Relaxed structures from a DFT study of Ge on Be's site in BeO (P63mc)

They can include metastable forms and reference structures, such as a clean host or a free molecule. Learned potentials proposed many of the starting structures, and made any amorphous part.

A periodic cell (Be111GeO112, charge -4), relaxed in r2SCAN:
224
Lattice="-1.3454 11.6517 -4.3705 -9.4179 6.991 4.3705 9.4179 -2.3303 8.741" pbc="T T T"
O -1.34 8.549 -2.72
O 0.045 10.847 -2.662
O -4.078 13.184 -2.66
O -2.691 10.852 -2.649
Be -1.33 10.106 -2.163
Be -2.737 12.397 -2.083
O -0.031 3.689 -0.857
O -1.387 5.675 -0.568
O -2.719 7.83 -0.537
O 0.021 7.825 -0.531
O -4.062 10.091 -0.531
O -1.338 10.111 -0.5
O 1.38 10.087 -0.515
O -5.415 12.42 -0.519
O -6.712 14.728 -0.535
O -2.796 12.37 -0.403
Be -0.02 6.223 -0.027
Be -2.686 6.253 -0.009
Be 1.365 8.549 0.004
Be -4.051 8.557 0.004
Be -1.345 8.553 -0.004
Be -2.716 10.849 0.038
Be 0.031 10.848 0.043
Be -5.385 10.874 -0.003
Be -6.738 13.195 0.008
Be -4.072 13.192 0.044
Be -8.056 15.513 0.006
Be -5.377 15.524 -0.001
Be -1.211 3.354 0.103
Ge 0 1.556 0.395
O -6.672 8.592 1.548
O -5.385 6.203 1.639
O -4.022 8.558 1.64
O 4.04 8.566 1.641
O -8.018 10.902 1.554
O -5.363 10.887 1.647
O -9.408 13.208 1.639
O -1.344 13.2 1.642
O -4.033 3.877 1.652
O -1.363 3.904 1.725
O 1.349 3.937 1.71
O -2.706 6.235 1.658
O 0.001 6.233 1.658
O 2.71 6.236 1.667
O -1.338 8.545 1.653
O 1.355 8.55 1.659
O -2.686 10.856 1.685
O 0.003 10.855 1.687
O 2.685 10.885 1.654
O -6.719 13.209 1.655
O -4.051 13.215 1.684
O -8.058 15.517 1.662
O -5.383 15.537 1.65
Be -2.688 3.092 2.208
Be 2.675 3.11 2.206
Be -4.036 5.438 2.187
Be -1.356 5.447 2.158
Be 4.041 5.435 2.188
Be 1.351 5.465 2.189
Be -5.39 7.766 2.244
Be -2.696 7.776 2.19
Be 0.005 7.769 2.18
Be 2.71 7.782 2.197
Be -6.727 10.096 2.162
Be -4.042 10.089 2.196
Be -1.345 10.089 2.199
Be 1.355 10.1 2.199
Be 4.057 10.11 2.214
Be -8.078 12.419 2.216
Be -5.388 12.425 2.203
Be -2.682 12.431 2.167
Be -0.006 12.434 2.167
Be -9.415 14.757 2.192
Be -6.722 14.752 2.194
Be -4.048 14.763 2.194
Be -8.05 17.077 2.189
Be 1.398 0.748 2.289
Be -0.001 3.165 2.287
O 0.003 1.553 2.385
O -7.554 7.506 3.511
O 6.247 9.783 3.51
O 4.07 0.776 3.842
O 5.382 3.107 3.827
O -6.662 5.337 3.845
O -3.997 5.396 3.834
O 4.007 5.38 3.836
O -1.344 5.463 3.845
O 5.207 7.616 3.794
O -5.159 7.688 3.798
O -2.628 7.782 3.838
O 0.007 7.78 3.836
O 2.65 7.77 3.838
O -6.739 10.139 3.8
O -4.033 10.104 3.84
O -1.348 10.106 3.846
O 1.318 10.107 3.844
O 3.926 10.102 3.847
O -5.373 12.43 3.845
O -2.686 12.43 3.829
O 0.001 12.432 3.832
O -6.698 14.783 3.841
O -4.042 14.757 3.824
O -2.687 3.092 3.87
O 2.684 3.097 3.868
O 1.352 5.466 3.853
O -8.017 12.536 3.853
O 1.451 0.713 3.967
O 0.004 3.225 3.969
Be 0 1.55 4.218
Be -5.367 6.23 4.338
Be -8.051 6.291 4.343
Be 4.058 8.535 4.339
Be -8.149 10.853 4.345
Be -2.682 15.512 4.331
Be 4.053 -0.772 4.375
Be 2.727 1.54 4.407
Be 5.392 1.557 4.362
Be -1.356 3.917 4.401
Be 1.359 3.918 4.409
Be 4.029 3.867 4.373
Be -2.687 6.225 4.352
Be 0.002 6.225 4.362
Be 2.698 6.223 4.359
Be 5.358 6.205 4.357
Be -4.018 8.53 4.357
Be -1.327 8.551 4.367
Be 1.345 8.552 4.365
Be -5.41 10.851 4.364
Be -2.703 10.88 4.365
Be -0.008 10.886 4.366
Be 2.674 10.881 4.377
Be -6.71 13.23 4.383
Be -4.036 13.202 4.373
Be -1.344 13.205 4.359
Be -5.367 15.551 4.379
Be -7.258 8.698 4.47
Be 7.128 8.927 4.471
O -2.674 15.468 5.918
O 5.37 1.568 6.012
O -1.364 3.9 6.045
O 1.366 3.9 6.048
O 4.04 3.881 6.021
O 6.712 3.901 6.001
O -5.368 6.213 6.022
O -2.687 6.222 6.01
O 0.002 6.221 6.015
O 2.696 6.217 6.013
O 5.375 6.2 6.017
O 4.034 8.543 6.015
O -4.017 8.555 6.017
O -1.334 8.552 6.015
O 1.342 8.55 6.015
O -5.39 10.87 6.021
O -2.695 10.874 6.014
O -0.006 10.877 6.013
O 2.671 10.877 6.028
O -4.035 13.183 6.003
O -1.342 13.183 6.006
O 1.347 13.192 6.017
O 2.707 1.561 6.051
O -6.706 8.552 6.092
Be 6.735 0.785 6.533
Be 0.001 3.093 6.519
Be -4.039 5.443 6.539
Be 4.047 5.434 6.546
Be -5.373 7.776 6.524
Be -2.692 7.777 6.532
Be 0.004 7.771 6.55
Be 2.705 7.775 6.529
Be 5.386 7.759 6.526
Be -4.046 10.098 6.545
Be -1.35 10.109 6.544
Be 1.339 10.107 6.548
Be -1.345 14.762 6.53
Be 4.047 0.781 6.57
Be 2.706 3.109 6.564
Be 5.395 3.114 6.557
Be 8.078 3.107 6.617
Be -1.345 5.448 6.556
Be 1.351 5.448 6.556
Be 6.727 5.445 6.555
Be 4.019 10.09 6.558
Be -2.695 12.435 6.552
Be 0.001 12.433 6.558
Be 2.694 12.427 6.555
Be -4.026 14.77 6.613
O 4.032 0.788 8.214
O 6.702 0.753 8.171
O 0.004 3.091 8.157
O 2.702 3.103 8.193
O 5.379 3.116 8.204
O -4.029 5.441 8.182
O -1.339 5.445 8.191
O 1.345 5.444 8.19
O 4.039 5.428 8.182
O -2.693 7.78 8.158
O 0 7.772 8.185
O 2.697 7.776 8.158
O -1.348 10.113 8.177
O 1.334 10.107 8.183
O -2.69 12.422 8.196
O 0 12.417 8.205
O -1.302 14.747 8.169
Be 6.796 -0.825 8.716
Be 2.697 1.558 8.743
Be 5.419 1.551 8.735
Be 1.345 3.865 8.701
Be 4.04 3.882 8.747
Be -2.699 6.233 8.702
Be 2.712 6.228 8.703
Be -1.364 8.562 8.703
Be 1.363 8.554 8.702
Be -2.69 10.885 8.74
Be -0.006 10.877 8.745
Be -1.352 13.237 8.731
Be 0.003 6.219 8.756
O 1.341 3.826 10.294
O -2.734 6.257 10.295
O -1.407 8.576 10.289
O 0.003 6.219 10.395
Be -1.413 5.387 10.833
Be 1.431 5.403 10.833
Be -0.009 7.862 10.835
Be 2.686 3.116 10.95

A periodic cell (Be111GeO112, charge -3, atomic moments summing to 0.6 μB), relaxed in r2SCAN:
224
Lattice="-1.3454 11.6517 -4.3705 -9.4179 6.991 4.3705 9.4179 -2.3303 8.741" pbc="T T T"
O -1.341 8.546 -2.722
O -2.698 10.872 -2.715
O 0.013 10.87 -2.713
O -4.029 13.213 -2.656
Be -1.343 10.117 -2.196
Be -2.732 12.397 -2.063
O 0.004 3.611 -0.849
O -1.386 5.535 -0.515
O -2.698 7.793 -0.534
O 0.004 7.795 -0.53
O -4.045 10.083 -0.537
O -1.344 10.108 -0.524
O 1.359 10.083 -0.533
O -5.399 12.421 -0.532
O -6.709 14.724 -0.533
O -2.783 12.368 -0.408
Be -1.312 3.868 0.002
Be -2.702 6.239 0.012
Be 0.002 6.23 0.001
Be -4.044 8.545 0.005
Be 1.361 8.547 0.003
Be -1.345 8.555 -0.001
Be -2.708 10.848 0.041
Be 0.022 10.849 0.042
Be -5.377 10.875 -0.009
Be -6.725 13.189 0.001
Be -4.066 13.196 0.039
Be -8.05 15.492 0.004
Be -5.376 15.527 0.003
Ge 0.003 1.848 0.333
O -5.387 6.199 1.643
O 4.054 8.543 1.642
O -6.686 8.572 1.576
O -4.025 8.556 1.639
O -8.017 10.899 1.556
O -5.364 10.884 1.642
O 2.677 10.885 1.638
O -1.346 13.201 1.642
O -4.033 3.88 1.655
O -1.373 3.971 1.734
O 1.376 3.969 1.732
O -2.708 6.246 1.666
O 0.004 6.247 1.668
O 2.715 6.24 1.667
O -1.339 8.552 1.653
O 1.358 8.551 1.657
O -2.688 10.855 1.682
O -0.002 10.856 1.681
O -9.418 13.199 1.655
O -6.722 13.208 1.654
O -4.052 13.213 1.681
O -8.068 15.516 1.661
O -5.387 15.537 1.654
Be -2.678 3.121 2.217
Be 2.679 3.116 2.215
Be -4.039 5.438 2.193
Be 4.038 5.429 2.185
Be -1.356 5.485 2.21
Be 1.361 5.482 2.21
Be -5.388 7.764 2.239
Be -2.699 7.785 2.196
Be 0.008 7.783 2.188
Be 2.714 7.783 2.197
Be -6.721 10.091 2.16
Be -4.043 10.09 2.195
Be -1.345 10.093 2.203
Be 1.356 10.103 2.2
Be 4.051 10.104 2.239
Be -8.068 12.418 2.209
Be -5.386 12.424 2.2
Be -2.683 12.431 2.169
Be -0.007 12.432 2.169
Be -9.417 14.755 2.191
Be -6.723 14.754 2.195
Be -4.046 14.762 2.193
Be -8.067 17.084 2.176
Be 1.388 0.744 2.306
O 0 1.509 2.324
Be 0.001 3.177 2.268
O -7.639 7.481 3.574
O 6.308 9.817 3.578
O 4.061 0.775 3.835
O 5.385 3.104 3.834
O -6.672 5.319 3.838
O -4.005 5.403 3.838
O 4.026 5.401 3.838
O -5.195 7.697 3.801
O 2.676 7.745 3.839
O 5.337 7.652 3.835
O -2.639 7.781 3.841
O 0.01 7.781 3.841
O 3.858 10.035 3.799
O -6.725 10.137 3.799
O -4.033 10.102 3.839
O -1.352 10.102 3.848
O 1.301 10.101 3.842
O -5.373 12.428 3.846
O -2.688 12.426 3.832
O -0.002 12.429 3.832
O -6.706 14.777 3.841
O -4.042 14.753 3.826
O -2.683 3.102 3.872
O 2.69 3.101 3.872
O 0.003 3.207 3.944
O -1.343 5.474 3.865
O 1.352 5.468 3.866
O -8.026 12.524 3.855
O 1.442 0.717 3.961
Be 0.002 1.549 4.238
Be -8.021 6.197 4.321
Be -5.373 6.231 4.34
Be 6.687 8.53 4.32
Be 4.043 8.57 4.338
Be -2.685 15.515 4.336
Be 4.043 -0.775 4.372
Be 2.727 1.541 4.41
Be 5.387 1.549 4.364
Be -1.352 3.917 4.404
Be 1.356 3.914 4.407
Be 4.035 3.869 4.378
Be -2.693 6.228 4.367
Be 0.005 6.231 4.381
Be 2.699 6.218 4.374
Be 5.369 6.174 4.371
Be -4.031 8.529 4.358
Be -1.33 8.55 4.372
Be 1.356 8.551 4.364
Be -8.098 10.868 4.368
Be -5.398 10.851 4.366
Be -2.701 10.874 4.366
Be -0.008 10.879 4.367
Be 2.69 10.858 4.362
Be -6.709 13.227 4.385
Be -4.034 13.198 4.369
Be -1.344 13.201 4.359
Be 1.352 13.198 4.368
Be -5.37 15.547 4.378
Be -7.23 8.688 4.474
O -2.679 15.473 5.937
O 5.374 1.562 6.012
O -1.359 3.898 6.045
O 1.363 3.895 6.047
O 4.046 3.881 6.025
O 6.725 3.89 6.02
O -5.381 6.211 6.018
O -2.693 6.221 6.019
O 0.004 6.22 6.027
O 2.702 6.214 6.023
O 5.384 6.199 6.024
O -1.334 8.547 6.02
O 1.351 8.547 6.016
O 4.046 8.545 6.012
O -4.026 8.551 6.019
O -5.383 10.867 6.026
O -2.694 10.869 6.017
O -0.004 10.872 6.017
O 2.684 10.873 6.024
O -4.034 13.185 6.015
O -1.344 13.179 6.011
O 1.349 13.182 6.015
O 2.706 1.559 6.05
O -6.731 8.55 6.085
Be 6.729 0.772 6.534
Be 0.001 3.093 6.527
Be -4.045 5.443 6.545
Be -5.384 7.775 6.524
Be -2.695 7.774 6.539
Be 2.71 7.775 6.533
Be 5.383 7.764 6.542
Be -4.042 10.092 6.549
Be -1.346 10.102 6.545
Be 1.349 10.104 6.544
Be 4.044 10.106 6.524
Be -1.343 14.752 6.528
Be 4.046 0.771 6.566
Be 2.705 3.105 6.564
Be 5.389 3.103 6.565
Be 8.071 3.097 6.582
Be -1.347 5.446 6.562
Be 1.353 5.444 6.563
Be 4.045 5.43 6.556
Be 6.732 5.44 6.559
Be 0.009 7.769 6.553
Be -2.69 12.421 6.552
Be 0.004 12.422 6.554
Be 2.7 12.419 6.551
Be -4.025 14.754 6.564
O 4.034 0.778 8.209
O 6.729 0.816 8.171
O 0.002 3.091 8.168
O 2.701 3.099 8.196
O 5.376 3.111 8.212
O -4.036 5.436 8.188
O -1.342 5.44 8.198
O 1.349 5.437 8.198
O 4.043 5.426 8.191
O -2.694 7.774 8.168
O 0.005 7.768 8.191
O 2.706 7.77 8.165
O -1.346 10.104 8.184
O 1.341 10.103 8.186
O -2.687 12.407 8.204
O 0.002 12.405 8.207
O -1.341 14.734 8.182
Be 5.399 1.531 8.737
Be 1.346 3.861 8.709
Be -2.703 6.225 8.718
Be 2.709 6.221 8.719
Be -1.361 8.551 8.701
Be 1.371 8.55 8.7
Be -2.687 10.868 8.743
Be -0.002 10.863 8.744
Be -1.341 13.206 8.731
Be 7.236 -0.629 8.848
Be 4.036 3.878 8.75
Be 0.004 6.21 8.755
O 1.341 3.817 10.309
O -2.724 6.246 10.317
O -1.393 8.57 10.298
O 0.003 6.212 10.394
Be 0.004 7.838 10.804
Be 2.691 3.097 10.935
Be -1.404 5.39 10.869
Be 1.414 5.386 10.867

A periodic cell (Be111GeO112, charge -1, atomic moments summing to 0.6 μB), relaxed in r2SCAN:
224
Lattice="-1.3454 11.6517 -4.3705 -9.4179 6.991 4.3705 9.4179 -2.3303 8.741" pbc="T T T"
O -1.345 8.549 -2.718
O -2.694 10.887 -2.716
O 0.007 10.879 -2.715
O -4.06 13.195 -2.677
Be -1.34 10.113 -2.188
Be -2.741 12.413 -2.047
O 0.042 3.492 -0.722
O -1.378 5.492 -0.524
O -2.694 7.783 -0.532
O 0.003 7.782 -0.53
O -4.041 10.087 -0.531
O -1.345 10.104 -0.524
O 1.356 10.088 -0.528
O -5.397 12.42 -0.519
O -6.711 14.736 -0.529
O -2.762 12.384 -0.421
Be -1.351 3.894 0.003
Be -2.699 6.233 0.007
Be -0.002 6.227 -0.002
Be -4.038 8.544 0.002
Be 1.356 8.545 0.003
Be -1.344 8.551 0.002
Be -5.379 10.871 0.003
Be -2.701 10.851 0.041
Be 0.016 10.856 0.034
Be -6.728 13.197 0.006
Be -4.062 13.201 0.045
Be -8.055 15.503 0.006
Be -5.377 15.531 0.004
Ge -0.185 1.674 0.163
O -6.687 8.567 1.595
O -8.03 10.899 1.593
O -4.033 3.883 1.656
O -1.346 3.915 1.696
O 1.331 3.883 1.656
O -5.381 6.213 1.656
O -2.696 6.227 1.661
O 0.004 6.221 1.657
O 2.699 6.218 1.662
O -4.025 8.546 1.651
O -1.338 8.544 1.656
O 1.353 8.544 1.656
O 4.043 8.547 1.658
O -5.367 10.881 1.653
O -2.686 10.858 1.681
O 0.003 10.859 1.677
O 2.687 10.877 1.653
O -9.418 13.205 1.656
O -6.721 13.214 1.655
O -4.047 13.212 1.682
O -1.343 13.201 1.653
O -8.069 15.525 1.66
O -5.383 15.54 1.655
O -0.006 1.555 2.224
Be -2.684 3.106 2.201
Be 2.677 3.092 2.182
Be -4.033 5.438 2.19
Be 1.347 5.441 2.189
Be 4.034 5.425 2.187
Be -1.35 5.456 2.198
Be -5.373 7.769 2.195
Be -2.687 7.774 2.191
Be 0.007 7.77 2.188
Be 2.697 7.771 2.193
Be -6.719 10.096 2.166
Be -4.034 10.094 2.197
Be -1.341 10.092 2.203
Be 1.35 10.097 2.197
Be 4.036 10.106 2.197
Be -8.062 12.44 2.187
Be -5.383 12.428 2.198
Be -2.683 12.429 2.183
Be 0 12.429 2.181
Be -9.417 14.762 2.19
Be -6.722 14.762 2.194
Be -4.043 14.763 2.199
Be -8.072 17.086 2.184
Be 1.372 0.759 2.277
Be -0.013 3.158 2.325
O -7.699 7.547 3.639
O 6.434 9.872 3.653
O 4.052 0.776 3.839
O 2.684 3.098 3.844
O 5.383 3.105 3.835
O -6.678 5.351 3.843
O -4.018 5.429 3.84
O 1.354 5.449 3.844
O 4.028 5.414 3.838
O 5.345 7.691 3.836
O -5.286 7.768 3.843
O -2.664 7.776 3.842
O 0.009 7.771 3.84
O 2.687 7.766 3.84
O -6.721 10.099 3.822
O -4.027 10.104 3.844
O -1.342 10.097 3.85
O 1.337 10.098 3.843
O 3.983 10.104 3.845
O -5.375 12.427 3.845
O -2.686 12.427 3.839
O 0.001 12.427 3.838
O -8.025 12.507 3.842
O -6.708 14.777 3.844
O -4.042 14.755 3.838
O 1.416 0.733 3.934
O -2.685 3.104 3.86
O 0.001 3.19 3.95
O -1.347 5.459 3.853
Be 0.005 1.549 4.315
Be -8.017 6.196 4.34
Be -6.691 8.504 4.34
Be 6.689 8.475 4.344
Be -8.036 10.949 4.344
Be -2.685 15.518 4.346
Be 4.04 -0.776 4.372
Be 2.712 1.545 4.403
Be 5.386 1.554 4.367
Be -1.357 3.911 4.413
Be 1.36 3.905 4.411
Be 4.031 3.871 4.369
Be -5.368 6.206 4.36
Be -2.687 6.224 4.375
Be 0.004 6.219 4.377
Be 2.696 6.215 4.37
Be 5.371 6.181 4.372
Be -4.004 8.549 4.376
Be -1.331 8.545 4.377
Be 1.349 8.547 4.372
Be 4.034 8.545 4.365
Be -5.382 10.866 4.37
Be -2.688 10.877 4.373
Be 0 10.877 4.372
Be 2.679 10.876 4.379
Be -6.703 13.234 4.38
Be -4.031 13.199 4.371
Be -1.342 13.202 4.366
Be 1.346 13.203 4.373
Be -5.371 15.547 4.378
O 6.705 -0.761 5.977
O 2.704 1.558 6.045
O 5.376 1.562 6.014
O 1.364 3.894 6.048
O 4.041 3.883 6.018
O 6.726 3.89 6.021
O -5.38 6.213 6.02
O -2.69 6.22 6.026
O 0.006 6.216 6.027
O 2.696 6.214 6.021
O 5.383 6.209 6.023
O -6.73 8.533 6.026
O -4.029 8.548 6.026
O -1.338 8.545 6.026
O 1.347 8.544 6.021
O 4.039 8.543 6.019
O -5.389 10.866 6.022
O -2.693 10.871 6.023
O -0.002 10.873 6.02
O 2.683 10.872 6.03
O -4.039 13.187 6.019
O -1.343 13.188 6.018
O 1.351 13.193 6.021
O -2.688 15.489 5.965
O -1.356 3.895 6.05
Be 6.723 0.784 6.534
Be 0.004 3.099 6.543
Be 2.699 7.768 6.545
Be -1.339 14.749 6.535
Be 4.041 0.778 6.566
Be 2.703 3.107 6.568
Be 5.383 3.111 6.558
Be 8.068 3.11 6.568
Be -4.038 5.441 6.553
Be -1.343 5.445 6.566
Be 1.351 5.442 6.568
Be 4.041 5.432 6.554
Be 6.729 5.442 6.559
Be -5.38 7.767 6.553
Be -2.689 7.773 6.552
Be 0.005 7.767 6.559
Be 5.382 7.765 6.556
Be -4.039 10.096 6.556
Be -1.345 10.101 6.553
Be 1.342 10.101 6.553
Be 4.024 10.095 6.568
Be -2.688 12.422 6.557
Be 0.004 12.424 6.557
Be 2.695 12.423 6.56
Be -4.035 14.74 6.553
O 4.032 0.778 8.214
O 6.697 0.799 8.174
O 0.003 3.096 8.184
O 2.7 3.103 8.206
O 5.375 3.117 8.21
O -4.035 5.44 8.2
O -1.34 5.442 8.211
O 1.348 5.441 8.21
O 4.042 5.433 8.197
O -2.689 7.773 8.19
O 0.005 7.767 8.206
O 2.701 7.77 8.181
O -1.346 10.101 8.197
O 1.342 10.103 8.198
O -2.688 12.417 8.208
O 0.002 12.414 8.209
O -1.339 14.746 8.192
Be 6.727 -0.773 8.744
Be 5.377 1.56 8.739
Be 1.346 3.868 8.721
Be 4.035 3.886 8.746
Be -2.697 6.224 8.725
Be 2.706 6.222 8.723
Be -1.351 8.551 8.722
Be 1.364 8.551 8.715
Be -2.689 10.871 8.743
Be -0.003 10.869 8.743
Be -1.338 13.204 8.738
Be 0.006 6.214 8.758
O 1.346 3.837 10.335
O -1.367 8.563 10.345
O 0.004 6.216 10.419
Be -1.389 5.39 10.849
Be 0.019 7.837 10.848
Be 2.693 3.096 10.935
Be 1.416 5.395 10.886

A periodic cell (Be111GeO112, charge +1, atomic moments summing to 0.8 μB), relaxed in r2SCAN:
224
Lattice="-1.3454 11.6517 -4.3705 -9.4179 6.991 4.3705 9.4179 -2.3303 8.741" pbc="T T T"
O -1.345 8.551 -2.726
O -2.694 10.88 -2.721
O 0.004 10.88 -2.724
O -4.035 13.201 -2.719
Be -1.345 10.096 -2.177
Be -2.75 12.396 -2.091
O -0.011 3.332 -0.63
O -1.364 5.484 -0.541
O -2.693 7.784 -0.54
O 0 7.781 -0.538
O -4.037 10.099 -0.535
O -1.346 10.107 -0.531
O 1.346 10.1 -0.536
O -5.38 12.426 -0.534
O -2.713 12.415 -0.481
O -6.713 14.747 -0.538
Ge 0.03 1.557 0.004
Be -1.401 3.975 0.004
Be -2.704 6.243 -0.002
Be 0 6.241 -0.002
Be -4.035 8.549 -0.004
Be -1.345 8.552 0
Be 1.348 8.55 0
Be -5.378 10.876 -0.001
Be -2.695 10.863 0.027
Be 0.005 10.863 0.026
Be -6.723 13.202 -0.003
Be -4.048 13.206 0.028
Be -1.347 13.204 0.026
Be -8.054 15.506 -0.002
Be -9.363 17.772 0
O -4.03 3.881 1.648
O -1.34 3.887 1.65
O 1.336 3.884 1.65
O -5.376 6.211 1.648
O -2.69 6.218 1.649
O 0.001 6.217 1.649
O -4.026 8.546 1.646
O -1.342 8.545 1.65
O 1.346 8.544 1.65
O -6.701 8.552 1.62
O -8.056 10.89 1.624
O 2.683 10.876 1.648
O -9.418 13.209 1.646
O -6.721 13.21 1.647
O -8.07 15.533 1.648
O -5.381 15.536 1.649
O 2.691 6.216 1.651
O 4.035 8.546 1.651
O -5.377 10.877 1.651
O -2.689 10.869 1.666
O -0.002 10.869 1.665
O -4.039 13.208 1.666
O -1.345 13.203 1.663
O -0.014 1.554 1.923
Be -2.693 3.11 2.197
Be 2.691 3.106 2.194
Be -4.029 5.436 2.184
Be 4.032 5.432 2.185
Be -1.347 5.454 2.191
Be 1.347 5.452 2.191
Be -5.356 7.765 2.173
Be -2.683 7.772 2.186
Be 0.002 7.772 2.186
Be 2.687 7.769 2.186
Be -6.717 10.103 2.166
Be -4.032 10.097 2.189
Be -1.345 10.094 2.198
Be 1.341 10.095 2.19
Be 4.017 10.098 2.175
Be -8.064 12.449 2.173
Be -5.381 12.43 2.19
Be -2.691 12.426 2.195
Be 0.001 12.426 2.194
Be -9.417 14.764 2.182
Be -6.722 14.761 2.184
Be -4.041 14.76 2.193
Be -8.06 17.08 2.189
Be 1.396 0.745 2.276
Be -0.003 3.171 2.279
O -7.858 7.637 3.725
O 4.037 0.778 3.835
O -2.682 3.102 3.842
O 2.683 3.101 3.84
O 5.378 3.107 3.834
O -6.694 5.393 3.83
O -4.022 5.43 3.833
O -1.341 5.438 3.838
O 1.344 5.437 3.838
O 4.027 5.426 3.834
O 5.36 7.736 3.831
O -5.33 7.762 3.83
O -2.674 7.765 3.836
O 0.002 7.764 3.836
O 2.684 7.763 3.836
O -6.734 10.093 3.833
O -4.036 10.096 3.839
O -1.348 10.095 3.844
O 1.335 10.094 3.839
O 3.998 10.095 3.832
O -5.384 12.428 3.839
O -2.692 12.426 3.842
O 0.001 12.426 3.841
O -8.055 12.47 3.831
O -6.722 14.771 3.834
O -4.041 14.757 3.839
O 1.365 0.764 3.885
O 0 3.131 3.89
Be 4.034 -0.775 4.37
Be 2.702 1.553 4.395
Be 5.38 1.556 4.366
Be -4.029 3.88 4.371
Be -1.352 3.895 4.399
Be 1.354 3.894 4.397
Be 4.032 3.878 4.37
Be -5.356 6.2 4.367
Be -2.682 6.214 4.372
Be 0.002 6.215 4.376
Be 2.687 6.211 4.371
Be 5.368 6.191 4.367
Be -6.623 8.542 4.37
Be -4.004 8.544 4.37
Be -1.337 8.543 4.373
Be 1.34 8.541 4.371
Be 4.018 8.534 4.367
Be 6.685 8.46 4.376
Be -5.371 10.88 4.37
Be -2.69 10.874 4.372
Be -0.005 10.873 4.372
Be 2.664 10.874 4.371
Be 5.286 10.883 4.378
Be -8.024 10.96 4.374
Be -6.714 13.231 4.371
Be -4.036 13.202 4.37
Be -1.345 13.2 4.368
Be 1.346 13.201 4.368
Be -5.381 15.541 4.368
Be -2.693 15.522 4.353
O 6.71 -0.769 5.999
O 2.694 1.555 6.034
O 5.378 1.556 6.019
O -1.35 3.888 6.038
O 1.35 3.887 6.037
O 4.036 3.882 6.018
O 6.722 3.892 6.013
O -5.38 6.213 6.017
O -2.689 6.215 6.023
O 0.001 6.213 6.028
O 2.691 6.213 6.022
O 5.38 6.214 6.017
O -6.732 8.537 6.018
O -4.035 8.545 6.019
O -1.343 8.543 6.024
O 1.345 8.543 6.022
O 4.037 8.544 6.016
O -5.39 10.868 6.018
O -2.694 10.872 6.021
O -0.001 10.873 6.021
O 2.691 10.871 6.02
O -4.041 13.197 6.019
O -1.346 13.2 6.021
O 1.352 13.195 6.017
O -2.694 15.519 6.001
Be 6.718 0.785 6.537
Be 8.063 3.129 6.542
Be 4.037 5.433 6.55
Be -2.689 7.769 6.55
Be 2.691 7.767 6.548
Be -4.048 14.742 6.545
Be -1.344 14.747 6.536
Be 4.035 0.776 6.558
Be 0 3.105 6.559
Be 2.696 3.106 6.561
Be 5.38 3.111 6.551
Be -4.033 5.435 6.551
Be -1.345 5.441 6.559
Be 1.347 5.44 6.558
Be 6.725 5.443 6.551
Be -5.368 7.762 6.559
Be 0.001 7.768 6.553
Be 5.37 7.758 6.559
Be -4.037 10.097 6.555
Be -1.347 10.099 6.55
Be 1.342 10.098 6.551
Be 4.023 10.092 6.561
Be -2.693 12.423 6.551
Be 0.002 12.423 6.551
Be 2.695 12.422 6.554
O 7.903 -1.646 8.126
O 4.038 0.775 8.208
O 6.731 0.777 8.205
O 0 3.102 8.203
O 2.699 3.103 8.206
O 5.384 3.11 8.204
O -4.04 5.44 8.2
O -1.344 5.44 8.217
O 1.347 5.439 8.216
O 4.043 5.435 8.198
O -2.695 7.771 8.197
O 0 7.767 8.213
O 2.697 7.771 8.195
O -1.347 10.104 8.199
O 1.346 10.102 8.2
O -2.693 12.428 8.203
O 0.003 12.427 8.204
O -1.343 14.764 8.203
Be 5.37 1.563 8.739
Be 1.35 3.867 8.719
Be 4.039 3.885 8.736
Be -2.703 6.222 8.721
Be 0.002 6.215 8.727
Be 2.708 6.22 8.716
Be -1.357 8.555 8.716
Be 1.357 8.553 8.716
Be -2.695 10.875 8.733
Be 0 10.874 8.733
Be -1.345 13.19 8.736
O 1.352 3.859 10.363
O 0.005 6.215 10.43
O -1.362 8.56 10.363
Be -1.395 5.41 10.832
Be 1.409 5.401 10.822
Be 0 7.835 10.825
Be 2.706 3.087 10.913
